Relaxed structures: BiSbPI

In BiSbPI, every Sb atom was replaced by Sc, As or Ta. Each began in the structure of BiSbPI, and the atoms and the lattice relaxed within its symmetry.

BiAsPI (P3m1), held on the lattice of BiSbPI, relaxed in PBE+D3(BJ) (VASP):
{"group": "P3m1", "cell": {"a": 3.975, "c": 25.314}, "sites": [["As", "1b", "1/3", "2/3", 0.2814], ["As", "1b", "1/3", "2/3", 0.52], ["As", "1c", "2/3", "1/3", 0.4708], ["Bi", "1a", 0, 0, 0.1413], ["Bi", "1a", 0, 0, 0.8794], ["Bi", "1c", "2/3", "1/3", 0.6598], ["I", "1a", 0, 0, 0.3709], ["I", "1b", "1/3", "2/3", 0.7822], ["I", "1c", "2/3", "1/3", 0.972], ["P", "1a", 0, 0, 0.6019], ["P", "1b", "1/3", "2/3", 0.0843], ["P", "1c", "2/3", "1/3", 0.2359]]}
